Zn3Ga3Te2SeI3 (P31m)

Zn3Ga3Te2SeI3 was derived from HgGaTeI (P3m1) by replacing 33.3% of the Te by Se in an ordered pattern, then replacing Hg by Zn.

Structure relaxed by HSE06+D3 in the program VASP. Also run on that structure: MS-PBEl (VASP). Relaxed separately: r2SCAN+D3(BJ) (our DFT code).

Computing times, on virtual CPUs of a shared AMD EPYC server
Method | k-points | One run
HSE06+D3 (VASP) | 2×2×2 | not given
r2SCAN+D3(BJ) (our DFT code) | 4×4×3 | 69 s on 1 CPU
MS-PBEl (VASP) | 4×4×3 | not given
r2SCAN+rVV10 (VASP) | 4×4×3 | not given
ωB97X (VASP) | 2×2×2 | not given
One run is the wall time to compute the 12-atom cell from scratch, at fixed geometry with those k-points, plus any analysis of its bands, orbitals and charges, which differs between methods. Semilocal runs correct the energies, forces and stresses of HSE06+D3 (VASP) for a coarse k-mesh, and a single run's time leaves them out.

Spin-orbit coupling is left out of the properties listed below, though the crystal holds I and Te. The formation energy's elemental references include the I2 molecule. HSE06+D3 (VASP): In tests on layered crystals, this functional mostly had a layer's own lattice within 1%, but put the layers 2 to 3% too far apart. MS-PBEl is a meta-GGA “made simple”, meant for molecules on metals. MS-PBEl typically makes a semiconductor's gap 0.7 eV too narrow. The HSE06+D3 k-mesh is coarse, which can put its gap about 0.1 eV off.

Property | Method and value
Band gap (eV) | HSE06+D3 gives 1.92, r2SCAN+D3(BJ) gives 1.52, MS-PBEl gives 1.36
Formation energy (eV/atom) | r2SCAN+D3(BJ) gives −0.526
Volume per atom (Å³) | HSE06+D3 gives 30.81, r2SCAN+D3(BJ) gives 30.14
Harmonic-mean electron mass (m_e) | r2SCAN+D3(BJ) gives 0.157, MS-PBEl gives 0.152

In HSE06+D3 the gap is direct. ωB97X typically makes a semiconductor's gap 4.2 eV too wide. The hybrid ωB97X in the program VASP disagrees on the band gap, giving 6.01 eV. rVV10 in our DFT code disagrees on the band gap, giving 0.48 eV.

At 0 K, HSE06+D3 finds no imaginary vibration at the zone centre.

The crystal is trigonal (P31m). Its primitive cell in fractional coordinates:
a, b, c = 6.971, 6.971, 8.784 Å; α, β, γ = 90°, 90°, 60°
Ga 0.0127 0 0.2629
Ga 0.3333 0.3206 0.2629
Ga 0.6539 0.6794 0.2629
Se 0.3333 0 0.3893
Te 0.6667 0.3333 0.4071
Te 0 0.6667 0.4071
I 0.3333 0.6652 0.8214
I 0.6681 0 0.8214
I 0.9985 0.3348 0.8214
Zn 0.0022 0 0.9899
Zn 0.3333 0.3311 0.9899
Zn 0.6645 0.6689 0.9899